Relaxed structures: Sc4HfTiIn6

In Sc4HfTiIn6, every Hf atom was replaced by Zr or Nb. Each began in the structure of Sc4HfTiIn6, and the atoms and the lattice relaxed within its symmetry.

Sc4HfTiIn6 (I4/mmm), spin-polarized, relaxed in HISS:
{"group": "I4/mmm", "cell": {"a": 4.419, "c": 26.506}, "sites": [["Hf", "2b", 0, 0, 0.5], ["In", "4d", 0, 0.5, 0.25], ["In", "8g", 0, 0.5, 0.081], ["Sc", "4e", 0, 0, 0.1663], ["Sc", "4e", 0, 0, 0.3355], ["Ti", "2a", 0, 0, 0]]}

Sc4ZrTiIn6 (I4/mmm), spin-polarized, relaxed in PBEsol:
{"group": "I4/mmm", "cell": {"a": 4.403, "c": 25.899}, "sites": [["In", "4d", 0, 0.5, 0.25], ["In", "8g", 0, 0.5, 0.0813], ["Sc", "4e", 0, 0, 0.1656], ["Sc", "4e", 0, 0, 0.3351], ["Ti", "2a", 0, 0, 0], ["Zr", "2b", 0, 0, 0.5]]}

Sc4ZrTiIn6 (I4/mmm), spin-polarized, relaxed in HSE06:
{"group": "I4/mmm", "cell": {"a": 4.441, "c": 26.488}, "sites": [["In", "4d", 0, 0.5, 0.25], ["In", "8g", 0, 0.5, 0.0816], ["Sc", "4e", 0, 0, 0.1666], ["Sc", "4e", 0, 0, 0.3351], ["Ti", "2a", 0, 0, 0], ["Zr", "2b", 0, 0, 0.5]]}

Sc4ZrTiIn6 (I4/mmm), spin-polarized, relaxed in HISS:
{"group": "I4/mmm", "cell": {"a": 4.438, "c": 26.532}, "sites": [["In", "4d", 0, 0.5, 0.25], ["In", "8g", 0, 0.5, 0.082], ["Sc", "4e", 0, 0, 0.1671], ["Sc", "4e", 0, 0, 0.3351], ["Ti", "2a", 0, 0, 0], ["Zr", "2b", 0, 0, 0.5]]}

Sc4TiNbIn6 (I4/mmm), spin-polarized, relaxed in PBEsol (doubtful: two programs disagree under PBEsol):
{"group": "I4/mmm", "cell": {"a": 4.343, "c": 25.959}, "sites": [["In", "4d", 0, 0.5, 0.25], ["In", "8g", 0, 0.5, 0.0793], ["Nb", "2b", 0, 0, 0.5], ["Sc", "4e", 0, 0, 0.165], ["Sc", "4e", 0, 0, 0.3366], ["Ti", "2a", 0, 0, 0]]}

Sc4TiNbIn6 (I4/mmm), spin-polarized, relaxed in HSE06:
{"group": "I4/mmm", "cell": {"a": 4.379, "c": 26.488}, "sites": [["In", "4d", 0, 0.5, 0.25], ["In", "8g", 0, 0.5, 0.0796], ["Nb", "2b", 0, 0, 0.5], ["Sc", "4e", 0, 0, 0.1659], ["Sc", "4e", 0, 0, 0.3367], ["Ti", "2a", 0, 0, 0]]}

Sc4TiNbIn6 (I4/mmm), spin-polarized, relaxed in HISS:
{"group": "I4/mmm", "cell": {"a": 4.37, "c": 26.652}, "sites": [["In", "4d", 0, 0.5, 0.25], ["In", "8g", 0, 0.5, 0.0802], ["Nb", "2b", 0, 0, 0.5], ["Sc", "4e", 0, 0, 0.1665], ["Sc", "4e", 0, 0, 0.3359], ["Ti", "2a", 0, 0, 0]]}
